Relaxed structures: InSbS2

Biaxial strain was applied to InSbS2 in the (0001) plane. Positive strain is tensile. Indices refer to the conventional cell of the ordered crystal (R3m). The atoms and the rest of the lattice relaxed, so that the only stress is the imposed one.

InSbS2 (R3m), relaxed in rVV10:
{"group": "R3m", "cell": {"a": 4.005, "c": 22.96}, "sites": [["In", "3a", 0, 0, 0.1763], ["S", "3a", 0, 0, 0.3987], ["S", "3a", 0, 0, 0.5917], ["Sb", "3a", 0, 0, 0.0003]]}

InSbS2 (R3m), -0.75% biaxial strain in the (0001) plane, relaxed in r2SCAN+rVV10:
{"group": "R3m", "cell": {"a": 3.871, "c": 23.491}, "sites": [["In", "3a", 0, 0, 0.1812], ["S", "3a", 0, 0, 0.3954], ["S", "3a", 0, 0, 0.5908], ["Sb", "3a", 0, 0, 0.9998]]}

InSbS2 (R3m), -0.75% biaxial strain in the (0001) plane, relaxed in rVV10:
{"group": "R3m", "cell": {"a": 3.975, "c": 23.127}, "sites": [["In", "3a", 0, 0, 0.8235], ["S", "3a", 0, 0, 0.4084], ["S", "3a", 0, 0, 0.6013], ["Sb", "3a", 0, 0, 0.9997]]}

InSbS2 (R3m), +0.75% biaxial strain in the (0001) plane, relaxed in r2SCAN+rVV10:
{"group": "Cm", "cell": {"a": 6.807, "b": 3.93, "c": 8.036, "beta": 106.4}, "sites": [["In", "2a", 0.1807, 0, 0.5421], ["S", "2a", 0.0909, 0.5, 0.7728], ["S", "2a", 0.3954, 0, 0.1862], ["Sb", "2a", 0.0001, 0, 0.9999]]}

InSbS2 (R3m), +0.75% biaxial strain in the (0001) plane, relaxed in rVV10:
{"group": "R3m", "cell": {"a": 4.035, "c": 22.802}, "sites": [["In", "3a", 0, 0, 0.8238], ["S", "3a", 0, 0, 0.4083], ["S", "3a", 0, 0, 0.6014], ["Sb", "3a", 0, 0, 0.9997]]}

InSbS2 (R3m), +1.5% biaxial strain in the (0001) plane, relaxed in r2SCAN+rVV10:
{"group": "R3m", "cell": {"a": 3.959, "c": 22.934}, "sites": [["In", "3a", 0, 0, 0.8195], ["S", "3a", 0, 0, 0.409], ["S", "3a", 0, 0, 0.6045], ["Sb", "3a", 0, 0, 0.9999]]}

InSbS2 (R3m), +1.5% biaxial strain in the (0001) plane, relaxed in rVV10:
{"group": "R3m", "cell": {"a": 4.065, "c": 22.643}, "sites": [["In", "3a", 0, 0, 0.8238], ["S", "3a", 0, 0, 0.4082], ["S", "3a", 0, 0, 0.6014], ["Sb", "3a", 0, 0, 0.9997]]}

InSbS2 (R3m), +1.5% biaxial strain in the (0001) plane, other dimensions held, relaxed in r2SCAN+rVV10:
{"group": "Cm", "cell": {"a": 6.857, "b": 3.959, "c": 8.098, "beta": 106.4}, "sites": [["In", "2a", 0.3175, 0.5, 0.4537], ["S", "2a", 0.1062, 0.5, 0.8182], ["S", "2a", 0.409, 0, 0.2266], ["Sb", "2a", 0.0002, 0, 0.0005]]}

InSbS2 (R3m), +1.5% biaxial strain in the (0001) plane, other dimensions held, relaxed in rVV10:
{"group": "R3m", "cell": {"a": 4.065, "c": 22.965}, "sites": [["In", "3a", 0, 0, 0.1776], ["S", "3a", 0, 0, 0.3973], ["S", "3a", 0, 0, 0.5919], ["Sb", "3a", 0, 0, 0.0003]]}
